Computed properties of SrPd2Ga (P63/mmc)

The starting structure is a calculated one from the Alexandria database (agm002213730).

Our DFT code relaxed the cell in r2SCAN, with our DFT code's soft PAW datasets, plane waves to 500 eV, Gaussian smearing of 0.1 eV. A copy was also relaxed with PBEsol (our DFT code) and the machine-learned potential SevenNet-l3i5.

Computing times, on virtual CPUs of a shared AMD EPYC server
Method | k-points | One run
r2SCAN (our DFT code) | 10×10×4 | 50 s on 1 CPU
r2SCAN (VASP) | 10×10×4 | not given
PBEsol (our DFT code) | 10×10×4 | 35 s on 1 CPU
r2SCAN+SOC (our DFT code) | 10×10×4 | 56 s on 2 CPUs
HSE06 (our DFT code) | 10×10×4 | 32 s on 12 CPUs
HSEsol (our DFT code) | 10×10×4 | 35 s on 12 CPUs
SevenNet-l3i5 | n/a | under 1 s on 1 CPU
One run is the wall time to compute the 8-atom cell from scratch, at fixed geometry with those k-points, plus any analysis of its bands, orbitals and charges, which differs between methods.

The density of states is a broadened average over interpolated bands, and can be 20% or more from the value at the Fermi level itself.

Property | Method and value
Formation energy (eV/atom) | r2SCAN gives −0.740, PBEsol gives −0.691, SevenNet-l3i5 gives −0.704
Volume per atom (Å³) | r2SCAN gives 21.83, PBEsol gives 21.17, SevenNet-l3i5 gives 22.29
Bulk modulus (GPa) | PBEsol gives 61, SevenNet-l3i5 gives 61
Density of states at E_F (states/eV per atom) | r2SCAN gives 0.43, PBEsol gives 0.47
Shear modulus (GPa) | PBEsol gives 28, SevenNet-l3i5 gives 20
Debye temperature from elasticity (K) | PBEsol gives 235, SevenNet-l3i5 gives 205

It has no band gap in r2SCAN. It has none in HSE06 or HSEsol either.

At 0 K, PBEsol finds no imaginary vibration at the zone centre.

The crystal is hexagonal (P63/mmc). Its primitive cell in JSON:
{"lattice_angstrom": [[4.3761, 0.0, 0.0], [-2.1881, 3.7898, 0.0], [0.0, 0.0, 10.5284]], "species": ["Ga", "Ga", "Sr", "Sr", "Pd", "Pd", "Pd", "Pd"], "fractional": [[0.0, 0.0, 0.0], [0.0, 0.0, 0.5], [0.3333, 0.6667, 0.25], [0.6667, 0.3333, 0.75], [0.3333, 0.6667, 0.5506], [0.6667, 0.3333, 0.4494], [0.6667, 0.3333, 0.0506], [0.3333, 0.6667, 0.9494]]}